Relaxed structures: Cu2InSn

The crystal structure of Cu2InSn was changed from Pmmn to Amm2, P21/m or Pmc21. The composition was held, and the atoms and the lattice relaxed within each structure's symmetry.

Cu2InSn (Pmmn), started as Pmmn, relaxed in PBEsol:
{"group": "Pmmn", "origin": 2, "cell": {"a": 4.096, "b": 4.996, "c": 7.093}, "sites": [["Cu", "4e", 0.25, 0.0016, 0.2452], ["In", "2b", 0.25, 0.75, 0.5805], ["Sn", "2a", 0.25, 0.25, 0.9128]]}

Cu2InSn (Amm2), relaxed in PBEsol:
{"group": "Amm2", "cell": {"a": 4.045, "b": 3.601, "c": 9.585}, "sites": [["Cu", "2a", 0, 0, 0.9993], ["Cu", "2b", 0.5, 0, 0.1506], ["In", "2a", 0, 0, 0.7199], ["Sn", "2b", 0.5, 0, 0.4305]]}
